Relaxed structures: Hf3Pt2PdZnIn2

One point defect at a time was put into Hf3Pt2PdZnIn2: Pd-on-Hf antisite (6-fold site); Zn-on-Hf antisite (13-fold site); Zn interstitial. The perfect cell has 27 atoms. Its lattice was held, and the atoms relaxed.

Hf3Pt2PdZnIn2 (Cm), relaxed in r2SCAN:
{"group": "Cm", "cell": {"a": 7.437, "b": 12.945, "c": 3.434, "beta": 90.0}, "sites": [["Hf", "2a", 0.4993, 0.5, 0.0001], ["Hf", "4b", 0.3739, 0.1917, 0], ["In", "4b", 0.2174, 0.3684, 0.4999], ["Pd", "2a", 0.0621, 0.5, 0.9999], ["Pt", "4b", 0.0874, 0.1655, 0.5001], ["Zn", "2a", 0.3075, 0, 0.4999]]}

Hf3Pt2PdZnIn2 (started in Cm), relaxed in PBEsol (doubtful: it relaxed to a cell whose proportions differ from the given one's by over 8%):
{"group": "Amm2", "cell": {"a": 3.404, "b": 12.878, "c": 7.4}, "sites": [["Hf", "2a", 0, 0, 0.9974], ["Hf", "4d", 0, 0.1913, 0.3749], ["In", "4e", 0.5, 0.1322, 0.7179], ["Pd", "2a", 0, 0, 0.5628], ["Pt", "4e", 0.5, 0.1655, 0.0872], ["Zn", "2b", 0.5, 0, 0.3064]]}

A neutral Zn interstitial in Hf3Pt2PdZnIn2 (Cm), 27-atom cell, relaxed in r2SCAN:
28
Lattice="3.4343 0 -7.4369 -3.4343 6.4723 -3.7184 3.4343 6.4723 3.7184" pbc="T T T"
In 1.718 4.786 -9.11
In 1.664 8.231 -8.986
Pd 0.08 6.483 -7.796
Hf 3.469 4.024 -6.63
Hf 0.086 4.022 -6.53
Hf 3.406 8.9 -6.53
Hf 0.059 8.934 -6.348
Zn -1.705 6.384 -5.959
Zn 1.819 6.456 -5.902
In 1.787 11.27 -5.278
In 1.725 1.712 -5.189
Pt 2.268 4.289 -4.356
Pt 5.141 4.323 -4.309
Pt 5.073 8.645 -4.285
Pt 1.986 8.671 -4.28
Zn -0.013 4.409 -3.882
Hf 6.774 6.525 -3.621
Hf 0.039 6.985 -3.642
Hf 3.503 6.497 -3.506
Hf -0.069 10.378 -2.941
Hf -0.104 2.148 -2.63
In 1.636 4.748 -1.701
In 1.778 8.266 -1.537
Pt 1.156 10.797 -0.666
Pt 1.538 2.148 -0.618
Pd 3.36 6.384 -0.459
Pd 0.008 6.513 -0.503
Zn 1.616 6.392 1.493

A neutral Zn interstitial in Hf3Pt2PdZnIn2 (Cm), 27-atom cell, relaxed in PBEsol (doubtful: it relaxed to a cell whose proportions differ from the given one's by over 8%):
28
Lattice="3.4043 0 -7.4002 -3.4043 6.439 -3.7001 3.4043 6.439 3.7001" pbc="T T T"
In 1.701 4.754 -9.07
In 1.651 8.198 -8.948
Pd 0.085 6.454 -7.758
Hf 3.308 0.062 -7.283
Hf 3.438 4.004 -6.608
Hf 0.088 4.018 -6.494
Hf 3.376 8.847 -6.508
Hf 0.064 8.881 -6.311
Zn -1.699 6.352 -5.927
Zn 1.816 6.424 -5.863
In 1.777 11.207 -5.252
In 1.708 1.714 -5.158
Pt 2.266 4.268 -4.332
Pt 5.098 4.3 -4.284
Pt 1.979 8.629 -4.256
Pt 5.024 8.6 -4.26
Zn -0.013 4.382 -3.871
Hf 0.042 6.939 -3.624
Hf 3.471 6.465 -3.465
Hf -0.068 10.318 -2.945
Hf -0.112 2.134 -2.624
In 1.619 4.709 -1.7
In 1.762 8.237 -1.536
Pt 1.127 10.747 -0.665
Pt 1.521 2.134 -0.617
Pd 3.32 6.352 -0.464
Pd 0.012 6.477 -0.509
Zn 1.598 6.357 1.5
